Relaxed structures: ScZrAl

In ScZrAl, one Zr atom in 9 was replaced by Hf or Ta. All runs used one cell of 27 atoms, in which the atoms and the lattice relaxed.

ScZrAl (I4mm), relaxed in r2SCAN+SOC:
{"group": "I4mm", "cell": {"a": 3.185, "c": 12.398}, "sites": [["Al", "2a", 0, 0, 0.6606], ["Sc", "2a", 0, 0, 0.0004], ["Zr", "2a", 0, 0, 0.3173]]}

ScZrAl (I4mm), relaxed in HSE12s:
{"group": "I4mm", "cell": {"a": 3.236, "c": 12.072}, "sites": [["Al", "2a", 0, 0, 0.6607], ["Sc", "2a", 0, 0, 0.9988], ["Zr", "2a", 0, 0, 0.3188]]}

ScZrAl (I4mm), relaxed in HSE06:
{"group": "I4mm", "cell": {"a": 3.228, "c": 12.085}, "sites": [["Al", "2a", 0, 0, 0.6607], ["Sc", "2a", 0, 0, 0.9986], ["Zr", "2a", 0, 0, 0.319]]}

Hf substituting for Zr in ScZrAl (I4mm), 1 in 9, relaxed in r2SCAN:
{"group": "I4mm", "cell": {"a": 9.55, "c": 12.378}, "sites": [["Al", "2a", 0, 0, 0.3274], ["Al", "8c", 0.1641, 0.1641, 0.8274], ["Al", "8d", 0, 0.3354, 0.3274], ["Hf", "2a", 0, 0, 0.9867], ["Sc", "2a", 0, 0, 0.6646], ["Sc", "8c", 0.1665, 0.1665, 0.1675], ["Sc", "8d", 0, 0.333, 0.6665], ["Zr", "8c", 0.1671, 0.1671, 0.4829], ["Zr", "8d", 0, 0.3314, 0.9847]]}

Hf substituting for Zr in ScZrAl (I4mm), 1 in 9, relaxed in PBEsol:
{"group": "I4mm", "cell": {"a": 9.416, "c": 12.354}, "sites": [["Al", "2a", 0, 0, 0.3273], ["Al", "8c", 0.1647, 0.1647, 0.8274], ["Al", "8d", 0, 0.3348, 0.3274], ["Hf", "2a", 0, 0, 0.9869], ["Sc", "2a", 0, 0, 0.6647], ["Sc", "8c", 0.1666, 0.1666, 0.1668], ["Sc", "8d", 0, 0.3331, 0.6663], ["Zr", "8c", 0.167, 0.167, 0.4835], ["Zr", "8d", 0, 0.3317, 0.9849]]}

Hf substituting for Zr in ScZrAl (I4mm), 1 in 9, relaxed in r2SCAN+SOC:
{"group": "I4mm", "cell": {"a": 9.545, "c": 12.39}, "sites": [["Al", "2a", 0, 0, 0.3274], ["Al", "8c", 0.164, 0.164, 0.8274], ["Al", "8d", 0, 0.3354, 0.3274], ["Hf", "2a", 0, 0, 0.9867], ["Sc", "2a", 0, 0, 0.6647], ["Sc", "8c", 0.1665, 0.1665, 0.1676], ["Sc", "8d", 0, 0.3329, 0.6667], ["Zr", "8c", 0.1671, 0.1671, 0.4828], ["Zr", "8d", 0, 0.3314, 0.9846]]}

Hf substituting for Zr in ScZrAl (I4mm), 1 in 9, relaxed in HSE12s:
{"group": "I4mm", "cell": {"a": 9.7, "c": 12.072}, "sites": [["Al", "2a", 0, 0, 0.3277], ["Al", "8c", 0.1657, 0.1657, 0.8273], ["Al", "8d", 0, 0.3342, 0.3276], ["Hf", "2a", 0, 0, 0.9868], ["Sc", "2a", 0, 0, 0.6649], ["Sc", "8c", 0.1662, 0.1662, 0.1656], ["Sc", "8d", 0, 0.3332, 0.6652], ["Zr", "8c", 0.1667, 0.1667, 0.4851], ["Zr", "8d", 0, 0.3319, 0.9856]]}

Hf substituting for Zr in ScZrAl (I4mm), 1 in 9, relaxed in HSE06:
{"group": "I4mm", "cell": {"a": 9.676, "c": 12.085}, "sites": [["Al", "2a", 0, 0, 0.3277], ["Al", "8c", 0.1656, 0.1656, 0.8273], ["Al", "8d", 0, 0.3343, 0.3275], ["Hf", "2a", 0, 0, 0.9872], ["Sc", "2a", 0, 0, 0.6645], ["Sc", "8c", 0.1662, 0.1662, 0.1654], ["Sc", "8d", 0, 0.3333, 0.665], ["Zr", "8c", 0.1667, 0.1667, 0.4853], ["Zr", "8d", 0, 0.3318, 0.9859]]}

Ta substituting for Zr in ScZrAl (I4mm), 1 in 9, relaxed in r2SCAN:
{"group": "I4mm", "cell": {"a": 9.479, "c": 12.434}, "sites": [["Al", "2a", 0, 0, 0.3286], ["Al", "8c", 0.1574, 0.1574, 0.8282], ["Al", "8d", 0, 0.3399, 0.3277], ["Sc", "2a", 0, 0, 0.6595], ["Sc", "8c", 0.1659, 0.1659, 0.1688], ["Sc", "8d", 0, 0.3318, 0.6658], ["Ta", "2a", 0, 0, 0.992], ["Zr", "8c", 0.1687, 0.1687, 0.4801], ["Zr", "8d", 0, 0.3272, 0.9855]]}

Ta substituting for Zr in ScZrAl (I4mm), 1 in 9, relaxed in PBEsol:
{"group": "I4mm", "cell": {"a": 9.348, "c": 12.41}, "sites": [["Al", "2a", 0, 0, 0.3286], ["Al", "8c", 0.1593, 0.1593, 0.8281], ["Al", "8d", 0, 0.3382, 0.3278], ["Sc", "2a", 0, 0, 0.6608], ["Sc", "8c", 0.1655, 0.1655, 0.1676], ["Sc", "8d", 0, 0.3324, 0.6657], ["Ta", "2a", 0, 0, 0.9909], ["Zr", "8c", 0.1682, 0.1682, 0.4814], ["Zr", "8d", 0, 0.3278, 0.9856]]}

Ta substituting for Zr in ScZrAl (I4mm), 1 in 9, relaxed in r2SCAN+SOC:
{"group": "I4mm", "cell": {"a": 9.48, "c": 12.434}, "sites": [["Al", "2a", 0, 0, 0.3286], ["Al", "8c", 0.1573, 0.1573, 0.8283], ["Al", "8d", 0, 0.3397, 0.3277], ["Sc", "2a", 0, 0, 0.6596], ["Sc", "8c", 0.1659, 0.1659, 0.1688], ["Sc", "8d", 0, 0.3318, 0.6659], ["Ta", "2a", 0, 0, 0.9919], ["Zr", "8c", 0.1686, 0.1686, 0.4801], ["Zr", "8d", 0, 0.3272, 0.9854]]}

Ta substituting for Zr in ScZrAl (I4mm), 1 in 9, relaxed in HSE12s:
{"group": "I4mm", "cell": {"a": 9.705, "c": 11.936}, "sites": [["Al", "2a", 0, 0, 0.3301], ["Al", "8c", 0.1565, 0.1565, 0.8274], ["Al", "8d", 0, 0.3407, 0.328], ["Sc", "2a", 0, 0, 0.6556], ["Sc", "8c", 0.1658, 0.1658, 0.1687], ["Sc", "8d", 0, 0.3322, 0.6632], ["Ta", "2a", 0, 0, 0.9947], ["Zr", "8c", 0.1694, 0.1694, 0.4818], ["Zr", "8d", 0, 0.3264, 0.987]]}

Ta substituting for Zr in ScZrAl (I4mm), 1 in 9, relaxed in HSE06:
{"group": "I4mm", "cell": {"a": 9.684, "c": 11.945}, "sites": [["Al", "2a", 0, 0, 0.33], ["Al", "8c", 0.157, 0.157, 0.8274], ["Al", "8d", 0, 0.3403, 0.3279], ["Sc", "2a", 0, 0, 0.656], ["Sc", "8c", 0.1658, 0.1658, 0.1682], ["Sc", "8d", 0, 0.3323, 0.6631], ["Ta", "2a", 0, 0, 0.9943], ["Zr", "8c", 0.1693, 0.1693, 0.4824], ["Zr", "8d", 0, 0.3267, 0.9872]]}
